Hf3SnC (Pm-3m)

Hf3SnC was modelled from Sc3SnC (Pm-3m) by replacing Sc by Hf.

Method
We optimised the atoms and lattice with plane-wave r2SCAN in our DFT code, keeping the symmetry. For comparison we relaxed it with PBEsol (our DFT code).

Computing times, on virtual CPUs of a shared Intel Xeon server
Method | k-points | One run
r2SCAN (our DFT code) | 8×8×8 | 31 s on 1 CPU
PBEsol (our DFT code) | 8×8×8 | 14 s on 1 CPU
MS0 (VASP) | 8×8×8 | not given
LAK (VASP) | 8×8×8 | not given
HSE06 (our DFT code) | 7×7×7 | 50 s on 4 CPUs
One run is the wall time to compute the 5-atom cell from scratch, at fixed geometry with those k-points, plus any analysis of its bands, orbitals and charges, which differs between methods.

A machine-learned potential finds that this structure, once disturbed, distorts and gains at least 35 meV per atom. The formation energy's elemental references include diamond-cubic C. The plasma energy is the unscreened one, from the bands' slopes on the Fermi surface, which was sampled on a fine grid of its own, and not on the k-mesh. It is not the plasmon's energy, which is shifted by transitions between bands. Among metals that have been measured, Drude fits to optical data mostly come within 10% of such values for simple and noble metals. They are up to about 40% lower for transition metals and their compounds, and lower still for strongly correlated ones. Spin-orbit coupling can matter with Hf: in tests on metals with 5d elements, it lowered the plasma energy by 5% typically and 17% at most. The product ρλ of resistivity and mean free path follows from the Fermi surface alone, which was sampled on a fine grid of its own, and not on the k-mesh. It assumes one mean free path λ for all electrons, and gives neither ρ nor λ by itself. The smaller it is, the less resistivity a thin film's or wire's surfaces add. As a guide to real films it is rough: among metals that have been measured, fits to resistivity against thickness match it for some, and are larger for most, at times tenfold. Spin-orbit coupling can matter with Hf: in tests on W and Pt, it raised ρλ by 10 to 25%.

Properties
Method | Formation energy (eV/atom) | Volume per atom (Å³) | Drude plasma energy (mean over directions), in eV | Resistivity times mean free path, ρλ (mean over directions), in 10⁻¹⁶ Ω m²
r2SCAN | −0.499 | 18.24 | 3.54 | 14.7
PBEsol | −0.505 | 17.87 | 3.57 | 13.9

It has no band gap in r2SCAN, and the states at the Fermi level are mainly Hf d. It has none in HSE06 either.

Stability
At 0 K, PBEsol finds no imaginary vibration at the zone centre, though the machine-learned potential PET-OMat-S finds it unstable, with imaginary vibration in a supercell of 40 atoms (down to 69i cm⁻¹).

Structure
data_Hf3SnC
_symmetry_space_group_name_H-M 'Pm-3m'
_symmetry_Int_Tables_number 221
_cell_length_a 4.501
_cell_length_b 4.501
_cell_length_c 4.501
_cell_angle_alpha 90
_cell_angle_beta 90
_cell_angle_gamma 90
loop_
_atom_site_label
_atom_site_fract_x
_atom_site_fract_y
_atom_site_fract_z
C1 0.5 0.5 0.5
Hf1 0 0.5 0.5
Sn1 0 0 0